Relaxed structures: SiC

The amount of Pd in SiC was varied, by putting it in place of one Si atom (site 6 of 8) in cells of 64 and 16 atoms. In each cell the atoms and the lattice relaxed.

Pd substituting for Si (site 6 of 8) in SiC (R3m), 3.12% Pd, relaxed in r2SCAN:
{"group": "R3m", "cell": {"a": 6.172, "c": 60.689}, "sites": [["C", "3a", 0, 0, 0.1171], ["C", "3a", 0, 0, 0.2393], ["C", "3a", 0, 0, 0.3627], ["C", "3a", 0, 0, 0.5312], ["C", "3a", 0, 0, 0.6139], ["C", "3a", 0, 0, 0.7392], ["C", "3a", 0, 0, 0.8228], ["C", "3a", 0, 0, 0.9891], ["C", "9b", 0.0001, 0.5, 0.531], ["C", "9b", 0.0001, 0.5001, 0.6141], ["C", "9b", 0.0008, 0.5004, 0.364], ["C", "9b", 0.1667, 0.3334, 0.4479], ["C", "9b", 0.1668, 0.3336, 0.5727], ["C", "9b", 0.1672, 0.3344, 0.3221], ["C", "9b", 0.1675, 0.3351, 0.1564], ["C", "9b", 0.1819, 0.3637, 0.0714], ["Pd", "3a", 0, 0, 0.0823], ["Si", "3a", 0, 0, 0.2081], ["Si", "3a", 0, 0, 0.332], ["Si", "3a", 0, 0, 0.5002], ["Si", "3a", 0, 0, 0.5829], ["Si", "3a", 0, 0, 0.7078], ["Si", "3a", 0, 0, 0.7917], ["Si", "3a", 0, 0, 0.9578], ["Si", "9b", 0, 0.5, 0.4999], ["Si", "9b", 0.0001, 0.5001, 0.583], ["Si", "9b", 0.0007, 0.5004, 0.3326], ["Si", "9b", 0.1668, 0.3336, 0.5415], ["Si", "9b", 0.167, 0.334, 0.291], ["Si", "9b", 0.1676, 0.3351, 0.1252], ["Si", "9b", 0.168, 0.3359, 0.4167], ["Si", "9b", 0.1681, 0.3363, 0.0405]]}

Pd substituting for Si (site 6 of 8) in SiC (R3m), 3.12% Pd, relaxed in PBEsol:
{"group": "R3m", "cell": {"a": 6.17, "c": 60.672}, "sites": [["C", "3a", 0, 0, 0.0312], ["C", "3a", 0, 0, 0.1139], ["C", "3a", 0, 0, 0.2392], ["C", "3a", 0, 0, 0.3228], ["C", "3a", 0, 0, 0.4891], ["C", "3a", 0, 0, 0.6168], ["C", "3a", 0, 0, 0.7393], ["C", "3a", 0, 0, 0.8628], ["C", "9b", 0, 0.5, 0.031], ["C", "9b", 0.0002, 0.5001, 0.1141], ["C", "9b", 0.0009, 0.5005, 0.864], ["C", "9b", 0.1667, 0.3335, 0.9479], ["C", "9b", 0.1668, 0.3336, 0.0727], ["C", "9b", 0.1672, 0.3345, 0.8221], ["C", "9b", 0.1674, 0.3348, 0.6564], ["C", "9b", 0.1808, 0.3616, 0.5714], ["Pd", "3a", 0, 0, 0.5823], ["Si", "3a", 0, 0, 0.0001], ["Si", "3a", 0, 0, 0.0829], ["Si", "3a", 0, 0, 0.2079], ["Si", "3a", 0, 0, 0.2917], ["Si", "3a", 0, 0, 0.4579], ["Si", "3a", 0, 0, 0.7081], ["Si", "3a", 0, 0, 0.832], ["Si", "9b", 0.0001, 0.5001, 0.083], ["Si", "9b", 0.0008, 0.5004, 0.8327], ["Si", "9b", 0.1667, 0.3334, 0.3332], ["Si", "9b", 0.1668, 0.3336, 0.0415], ["Si", "9b", 0.167, 0.334, 0.791], ["Si", "9b", 0.1675, 0.3351, 0.6251], ["Si", "9b", 0.1679, 0.3359, 0.5405], ["Si", "9b", 0.1682, 0.3365, 0.9168]]}

Pd substituting for Si (site 6 of 8) in SiC (R3m), 12.5% Pd, spin-polarized, relaxed in r2SCAN:
16
Lattice="-1.5395 2.6665 0 1.5395 2.6665 0 -1.5395 -0.8888 -20.709" pbc="T T T"
C -1.539 2.666 -20.219
Si -1.539 2.666 -18.292
C -1.539 0.889 -17.763
Pd -1.539 0.889 -15.532
C -1.539 2.666 -14.562
Si -1.539 2.666 -12.697
C 0 1.778 -12.087
Si 0 1.778 -10.189
C 0 3.555 -9.569
Si 0 3.555 -7.673
C -1.539 2.666 -7.053
Si -1.539 2.666 -5.157
C 0 1.778 -4.54
Si 0 1.778 -2.638
C -1.539 2.666 -2.017
Si -1.539 2.666 -0.116

Pd substituting for Si (site 6 of 8) in SiC (R3m), 12.5% Pd, spin-polarized, relaxed in PBEsol:
16
Lattice="-1.5389 2.6654 0 1.5389 2.6654 0 -1.5389 -0.8885 -20.6562" pbc="T T T"
C -1.539 2.665 -20.151
Si -1.539 2.665 -18.228
C -1.539 0.888 -17.69
Pd -1.539 0.888 -15.502
C -1.539 2.665 -14.549
Si -1.539 2.665 -12.682
C 0 1.777 -12.072
Si 0 1.777 -10.174
C 0 3.554 -9.554
Si 0 3.554 -7.658
C -1.539 2.665 -7.037
Si -1.539 2.665 -5.143
C 0 1.777 -4.525
Si 0 1.777 -2.624
C -1.539 2.665 -2.002
Si -1.539 2.665 -0.102
